Relaxed structures: In4Al2P5As

Biaxial strain was applied to In4Al2P5As in the (0001) plane. Positive strain is tensile. Indices refer to the conventional cell of the ordered crystal (P3m1). The atoms and the rest of the lattice relaxed, so that the only stress is the imposed one.

In4Al2P5As (P3m1), relaxed in HSE06 (VASP):
{"group": "P3m1", "cell": {"a": 4.09, "c": 20.103}, "sites": [["Al", "1b", "1/3", "2/3", 0.1596], ["Al", "1c", "2/3", "1/3", 0.8359], ["As", "1b", "1/3", "2/3", 0.2811], ["In", "1a", 0, 0, 0.5025], ["In", "1a", 0, 0, 0.998], ["In", "1b", "1/3", "2/3", 0.6741], ["In", "1c", "2/3", "1/3", 0.3315], ["P", "1a", 0, 0, 0.1254], ["P", "1a", 0, 0, 0.6292], ["P", "1b", "1/3", "2/3", 0.8016], ["P", "1c", "2/3", "1/3", 0.4579], ["P", "1c", "2/3", "1/3", 0.9532]]}

In4Al2P5As (P3m1), -1.6% biaxial strain in the (0001) plane, relaxed in HSE06 (VASP):
{"group": "P3m1", "cell": {"a": 4.024, "c": 20.284}, "sites": [["Al", "1b", "1/3", "2/3", 0.1599], ["Al", "1c", "2/3", "1/3", 0.8363], ["As", "1b", "1/3", "2/3", 0.2802], ["In", "1a", 0, 0, 0.5034], ["In", "1a", 0, 0, 0.9988], ["In", "1b", "1/3", "2/3", 0.675], ["In", "1c", "2/3", "1/3", 0.3323], ["P", "1a", 0, 0, 0.1248], ["P", "1a", 0, 0, 0.6286], ["P", "1b", "1/3", "2/3", 0.8011], ["P", "1c", "2/3", "1/3", 0.4572], ["P", "1c", "2/3", "1/3", 0.9524]]}

In4Al2P5As (P3m1), -1.6% biaxial strain in the (0001) plane, relaxed in PBEsol (VASP):
{"group": "P3m1", "cell": {"a": 4.016, "c": 20.241}, "sites": [["Al", "1b", "1/3", "2/3", 0.1595], ["Al", "1c", "2/3", "1/3", 0.836], ["As", "1b", "1/3", "2/3", 0.2802], ["In", "1a", 0, 0, 0.5036], ["In", "1a", 0, 0, 0.9987], ["In", "1b", "1/3", "2/3", 0.6751], ["In", "1c", "2/3", "1/3", 0.3328], ["P", "1a", 0, 0, 0.1247], ["P", "1a", 0, 0, 0.6287], ["P", "1b", "1/3", "2/3", 0.8011], ["P", "1c", "2/3", "1/3", 0.4574], ["P", "1c", "2/3", "1/3", 0.9524]]}

In4Al2P5As (P3m1), -1.6% biaxial strain in the (0001) plane, relaxed in r2SCAN (VASP):
{"group": "P3m1", "cell": {"a": 4.026, "c": 20.302}, "sites": [["Al", "1b", "1/3", "2/3", 0.1598], ["Al", "1c", "2/3", "1/3", 0.8363], ["As", "1b", "1/3", "2/3", 0.2799], ["In", "1a", 0, 0, 0.5034], ["In", "1a", 0, 0, 0.9988], ["In", "1b", "1/3", "2/3", 0.6751], ["In", "1c", "2/3", "1/3", 0.3323], ["P", "1a", 0, 0, 0.1249], ["P", "1a", 0, 0, 0.6286], ["P", "1b", "1/3", "2/3", 0.8013], ["P", "1c", "2/3", "1/3", 0.4571], ["P", "1c", "2/3", "1/3", 0.9523]]}

In4Al2P5As (P3m1), -0.8% biaxial strain in the (0001) plane, relaxed in HSE06 (VASP):
{"group": "P3m1", "cell": {"a": 4.057, "c": 20.193}, "sites": [["Al", "1b", "1/3", "2/3", 0.1597], ["Al", "1c", "2/3", "1/3", 0.8361], ["As", "1b", "1/3", "2/3", 0.2807], ["In", "1a", 0, 0, 0.503], ["In", "1a", 0, 0, 0.9983], ["In", "1b", "1/3", "2/3", 0.6746], ["In", "1c", "2/3", "1/3", 0.3319], ["P", "1a", 0, 0, 0.1251], ["P", "1a", 0, 0, 0.6289], ["P", "1b", "1/3", "2/3", 0.8014], ["P", "1c", "2/3", "1/3", 0.4575], ["P", "1c", "2/3", "1/3", 0.9528]]}

In4Al2P5As (P3m1), -0.8% biaxial strain in the (0001) plane, relaxed in PBEsol (VASP):
{"group": "P3m1", "cell": {"a": 4.049, "c": 20.145}, "sites": [["Al", "1b", "1/3", "2/3", 0.1593], ["Al", "1c", "2/3", "1/3", 0.8357], ["As", "1b", "1/3", "2/3", 0.2806], ["In", "1a", 0, 0, 0.5032], ["In", "1a", 0, 0, 0.9983], ["In", "1b", "1/3", "2/3", 0.6746], ["In", "1c", "2/3", "1/3", 0.3323], ["P", "1a", 0, 0, 0.125], ["P", "1a", 0, 0, 0.629], ["P", "1b", "1/3", "2/3", 0.8014], ["P", "1c", "2/3", "1/3", 0.4578], ["P", "1c", "2/3", "1/3", 0.9527]]}

In4Al2P5As (P3m1), -0.8% biaxial strain in the (0001) plane, relaxed in r2SCAN (VASP):
{"group": "P3m1", "cell": {"a": 4.058, "c": 20.211}, "sites": [["Al", "1b", "1/3", "2/3", 0.1596], ["Al", "1c", "2/3", "1/3", 0.8361], ["As", "1b", "1/3", "2/3", 0.2804], ["In", "1a", 0, 0, 0.503], ["In", "1a", 0, 0, 0.9984], ["In", "1b", "1/3", "2/3", 0.6747], ["In", "1c", "2/3", "1/3", 0.3319], ["P", "1a", 0, 0, 0.1253], ["P", "1a", 0, 0, 0.6289], ["P", "1b", "1/3", "2/3", 0.8016], ["P", "1c", "2/3", "1/3", 0.4575], ["P", "1c", "2/3", "1/3", 0.9526]]}

In4Al2P5As (P3m1), +0.8% biaxial strain in the (0001) plane, relaxed in HSE06 (VASP):
{"group": "P3m1", "cell": {"a": 4.122, "c": 20.015}, "sites": [["Al", "1b", "1/3", "2/3", 0.1595], ["Al", "1c", "2/3", "1/3", 0.8357], ["As", "1b", "1/3", "2/3", 0.2816], ["In", "1a", 0, 0, 0.5021], ["In", "1a", 0, 0, 0.9976], ["In", "1b", "1/3", "2/3", 0.6737], ["In", "1c", "2/3", "1/3", 0.3312], ["P", "1a", 0, 0, 0.1257], ["P", "1a", 0, 0, 0.6295], ["P", "1b", "1/3", "2/3", 0.8018], ["P", "1c", "2/3", "1/3", 0.4582], ["P", "1c", "2/3", "1/3", 0.9535]]}

In4Al2P5As (P3m1), +0.8% biaxial strain in the (0001) plane, relaxed in PBEsol (VASP):
{"group": "P3m1", "cell": {"a": 4.114, "c": 19.953}, "sites": [["Al", "1b", "1/3", "2/3", 0.1589], ["Al", "1c", "2/3", "1/3", 0.8353], ["As", "1b", "1/3", "2/3", 0.2816], ["In", "1a", 0, 0, 0.5023], ["In", "1a", 0, 0, 0.9975], ["In", "1b", "1/3", "2/3", 0.6737], ["In", "1c", "2/3", "1/3", 0.3315], ["P", "1a", 0, 0, 0.1257], ["P", "1a", 0, 0, 0.6296], ["P", "1b", "1/3", "2/3", 0.8019], ["P", "1c", "2/3", "1/3", 0.4585], ["P", "1c", "2/3", "1/3", 0.9535]]}

In4Al2P5As (P3m1), +0.8% biaxial strain in the (0001) plane, relaxed in r2SCAN (VASP):
{"group": "P3m1", "cell": {"a": 4.124, "c": 20.036}, "sites": [["Al", "1b", "1/3", "2/3", 0.1594], ["Al", "1c", "2/3", "1/3", 0.8357], ["As", "1b", "1/3", "2/3", 0.2813], ["In", "1a", 0, 0, 0.5022], ["In", "1a", 0, 0, 0.9976], ["In", "1b", "1/3", "2/3", 0.6738], ["In", "1c", "2/3", "1/3", 0.3312], ["P", "1a", 0, 0, 0.1258], ["P", "1a", 0, 0, 0.6295], ["P", "1b", "1/3", "2/3", 0.802], ["P", "1c", "2/3", "1/3", 0.4582], ["P", "1c", "2/3", "1/3", 0.9533]]}

In4Al2P5As (P3m1), +1.6% biaxial strain in the (0001) plane, relaxed in HSE06 (VASP):
{"group": "P3m1", "cell": {"a": 4.155, "c": 19.933}, "sites": [["Al", "1b", "1/3", "2/3", 0.1594], ["Al", "1c", "2/3", "1/3", 0.8355], ["As", "1b", "1/3", "2/3", 0.282], ["In", "1a", 0, 0, 0.5017], ["In", "1a", 0, 0, 0.9972], ["In", "1b", "1/3", "2/3", 0.6732], ["In", "1c", "2/3", "1/3", 0.3308], ["P", "1a", 0, 0, 0.126], ["P", "1a", 0, 0, 0.6297], ["P", "1b", "1/3", "2/3", 0.802], ["P", "1c", "2/3", "1/3", 0.4585], ["P", "1c", "2/3", "1/3", 0.9539]]}

In4Al2P5As (P3m1), +1.6% biaxial strain in the (0001) plane, relaxed in PBEsol (VASP):
{"group": "P3m1", "cell": {"a": 4.146, "c": 19.863}, "sites": [["Al", "1b", "1/3", "2/3", 0.1588], ["Al", "1c", "2/3", "1/3", 0.8351], ["As", "1b", "1/3", "2/3", 0.282], ["In", "1a", 0, 0, 0.5019], ["In", "1a", 0, 0, 0.9971], ["In", "1b", "1/3", "2/3", 0.6733], ["In", "1c", "2/3", "1/3", 0.3311], ["P", "1a", 0, 0, 0.126], ["P", "1a", 0, 0, 0.6299], ["P", "1b", "1/3", "2/3", 0.8022], ["P", "1c", "2/3", "1/3", 0.4588], ["P", "1c", "2/3", "1/3", 0.9538]]}

In4Al2P5As (P3m1), +1.6% biaxial strain in the (0001) plane, relaxed in r2SCAN (VASP):
{"group": "P3m1", "cell": {"a": 4.157, "c": 19.952}, "sites": [["Al", "1b", "1/3", "2/3", 0.1593], ["Al", "1c", "2/3", "1/3", 0.8355], ["As", "1b", "1/3", "2/3", 0.2818], ["In", "1a", 0, 0, 0.5018], ["In", "1a", 0, 0, 0.9973], ["In", "1b", "1/3", "2/3", 0.6733], ["In", "1c", "2/3", "1/3", 0.3308], ["P", "1a", 0, 0, 0.1261], ["P", "1a", 0, 0, 0.6298], ["P", "1b", "1/3", "2/3", 0.8022], ["P", "1c", "2/3", "1/3", 0.4585], ["P", "1c", "2/3", "1/3", 0.9537]]}

In4Al2P5As (P3m1), +1.6% biaxial strain in the (0001) plane, other dimensions held, relaxed in HSE06 (VASP):
{"group": "P3m1", "cell": {"a": 4.155, "c": 20.104}, "sites": [["Al", "1b", "1/3", "2/3", 0.1596], ["Al", "1c", "2/3", "1/3", 0.8358], ["As", "1b", "1/3", "2/3", 0.2819], ["In", "1a", 0, 0, 0.502], ["In", "1a", 0, 0, 0.9974], ["In", "1b", "1/3", "2/3", 0.6734], ["In", "1c", "2/3", "1/3", 0.3311], ["P", "1a", 0, 0, 0.1257], ["P", "1a", 0, 0, 0.6295], ["P", "1b", "1/3", "2/3", 0.8017], ["P", "1c", "2/3", "1/3", 0.4583], ["P", "1c", "2/3", "1/3", 0.9536]]}

In4Al2P5As (P3m1), +1.6% biaxial strain in the (0001) plane, other dimensions held, relaxed in PBEsol (VASP):
{"group": "P3m1", "cell": {"a": 4.146, "c": 20.051}, "sites": [["Al", "1b", "1/3", "2/3", 0.1591], ["Al", "1c", "2/3", "1/3", 0.8354], ["As", "1b", "1/3", "2/3", 0.2819], ["In", "1a", 0, 0, 0.5021], ["In", "1a", 0, 0, 0.9974], ["In", "1b", "1/3", "2/3", 0.6735], ["In", "1c", "2/3", "1/3", 0.3314], ["P", "1a", 0, 0, 0.1257], ["P", "1a", 0, 0, 0.6296], ["P", "1b", "1/3", "2/3", 0.8018], ["P", "1c", "2/3", "1/3", 0.4585], ["P", "1c", "2/3", "1/3", 0.9536]]}

In4Al2P5As (P3m1), +1.6% biaxial strain in the (0001) plane, other dimensions held, relaxed in r2SCAN (VASP):
{"group": "P3m1", "cell": {"a": 4.157, "c": 20.123}, "sites": [["Al", "1b", "1/3", "2/3", 0.1596], ["Al", "1c", "2/3", "1/3", 0.8358], ["As", "1b", "1/3", "2/3", 0.2816], ["In", "1a", 0, 0, 0.502], ["In", "1a", 0, 0, 0.9975], ["In", "1b", "1/3", "2/3", 0.6735], ["In", "1c", "2/3", "1/3", 0.3311], ["P", "1a", 0, 0, 0.1258], ["P", "1a", 0, 0, 0.6295], ["P", "1b", "1/3", "2/3", 0.8019], ["P", "1c", "2/3", "1/3", 0.4582], ["P", "1c", "2/3", "1/3", 0.9535]]}
